Relaxed structures: PtSbSe

Films of PtSbSe with (010) faces were cut to different thicknesses. Each has the bulk's composition, and bare surfaces. Indices refer to the conventional cell of the ordered crystal (Pmn21). The in-plane lattice was held at the bulk's, and all atoms relaxed.

The (010) surface of PtSbSe (Pmn21), 5.2 Å film, relaxed in r2SCAN:
6
Lattice="6.3573 0 0 0 4.0772 0 0 0 17.8007" pbc="T T F"
Sb 4.074 0 6.677
Pt 6.218 0 8.081
Se 2.393 0 8.683
Se 5.572 2.039 9.118
Pt 3.04 2.039 9.72
Sb 0.895 2.039 11.124

The (010) surface of PtSbSe (Pmn21), 5.2 Å film, relaxed in PBEsol:
6
Lattice="6.3059 0 0 0 4.0625 0 0 0 17.8007" pbc="T T F"
Sb 4.05 0 6.689
Pt 6.18 0 8.105
Se 2.352 0 8.684
Se 5.505 2.031 9.116
Pt 3.027 2.031 9.696
Sb 0.897 2.031 11.112

The (010) surface of PtSbSe (Pmn21), 10.3 Å film, relaxed in r2SCAN:
12
Lattice="6.3573 0 0 0 4.0772 0 0 0 22.9752" pbc="T T F"
Sb 4.094 0 6.603
Pt 6.268 0 8.009
Se 2.391 0 8.596
Se 5.547 2.039 9.078
Pt 3.135 2.039 10.219
Sb 0.758 2.039 11.298
Sb 3.936 0 11.677
Pt 6.314 0 12.756
Se 2.368 0 13.897
Se 5.569 2.039 14.38
Pt 3.089 2.039 14.967
Sb 0.915 2.039 16.372

The (010) surface of PtSbSe (Pmn21), 10.3 Å film, relaxed in PBEsol:
12
Lattice="6.3059 0 0 0 4.0625 0 0 0 22.9752" pbc="T T F"
Sb 4.084 0 6.64
Pt 6.24 0 8.059
Se 2.371 0 8.641
Se 5.472 2.031 9.099
Pt 3.104 2.031 10.203
Sb 0.742 2.031 11.308
Sb 3.895 0 11.668
Pt 6.257 0 12.772
Se 2.319 0 13.877
Se 5.524 2.031 14.334
Pt 3.087 2.031 14.917
Sb 0.931 2.031 16.336

The (010) surface of PtSbSe (Pmn21), 15.5 Å film, relaxed in r2SCAN:
18
Lattice="6.3573 0 0 0 4.0772 0 0 0 28.1498" pbc="T T F"
Sb 4.117 0 6.58
Pt 6.29 0 7.974
Se 2.409 0 8.592
Se 5.526 2.039 9.029
Pt 3.134 2.039 10.193
Sb 0.741 2.039 11.244
Sb 3.953 0 11.652
Pt 6.343 0 12.754
Se 2.365 0 13.809
Se 5.543 2.039 14.341
Pt 3.165 2.039 15.396
Sb 0.774 2.039 16.498
Sb 3.919 0 16.906
Pt 6.313 0 17.957
Se 2.347 0 19.12
Se 5.588 2.039 19.557
Pt 3.112 2.039 20.176
Sb 0.938 2.039 21.569

The (010) surface of PtSbSe (Pmn21), 15.5 Å film, relaxed in PBEsol:
18
Lattice="6.3059 0 0 0 4.0625 0 0 0 28.1498" pbc="T T F"
Sb 4.113 0 6.654
Pt 6.272 0 8.064
Se 2.392 0 8.67
Se 5.448 2.031 9.076
Pt 3.103 2.031 10.219
Sb 0.724 2.031 11.286
Sb 3.923 0 11.671
Pt 6.287 0 12.811
Se 2.333 0 13.839
Se 5.486 2.031 14.311
Pt 3.134 2.031 15.339
Sb 0.77 2.031 16.479
Sb 3.877 0 16.864
Pt 6.256 0 17.931
Se 2.295 0 19.074
Se 5.545 2.031 19.48
Pt 3.119 2.031 20.086
Sb 0.96 2.031 21.496

The (010) surface of PtSbSe (Pmn21), 20.7 Å film, relaxed in r2SCAN:
24
Lattice="6.3573 0 0 0 4.0772 0 0 0 33.3243" pbc="T T F"
Sb 4.117 0 6.546
Pt 6.29 0 7.943
Se 2.409 0 8.558
Se 5.524 2.039 8.996
Pt 3.131 2.039 10.164
Sb 0.739 2.039 11.21
Sb 3.953 0 11.62
Pt 6.342 0 12.718
Se 2.372 0 13.792
Se 5.546 2.039 14.296
Pt 3.181 2.039 15.367
Sb 0.781 2.039 16.464
Sb 3.96 0 16.86
Pt 0.002 0 17.958
Se 2.367 0 19.029
Se 5.55 2.039 19.532
Pt 3.164 2.039 20.607
Sb 0.774 2.039 21.704
Sb 3.917 0 22.114
Pt 6.31 0 23.16
Se 2.345 0 24.328
Se 5.588 2.039 24.767
Pt 3.112 2.039 25.382
Sb 0.938 2.039 26.779

The (010) surface of PtSbSe (Pmn21), 20.7 Å film, relaxed in PBEsol:
24
Lattice="6.3059 0 0 0 4.0625 0 0 0 33.3243" pbc="T T F"
Sb 4.12 0 6.65
Pt 6.276 0 8.065
Se 2.395 0 8.666
Se 5.445 2.031 9.074
Pt 3.101 2.031 10.224
Sb 0.722 2.031 11.283
Sb 3.925 0 11.672
Pt 6.29 0 12.808
Se 2.339 0 13.853
Se 5.49 2.031 14.299
Pt 3.147 2.031 15.344
Sb 0.775 2.031 16.483
Sb 3.928 0 16.841
Pt 6.3 0 17.98
Se 2.337 0 19.025
Se 5.492 2.031 19.471
Pt 3.137 2.031 20.516
Sb 0.772 2.031 21.653
Sb 3.875 0 22.041
Pt 6.254 0 23.1
Se 2.292 0 24.25
Se 5.548 2.031 24.658
Pt 3.123 2.031 25.259
Sb 0.967 2.031 26.674
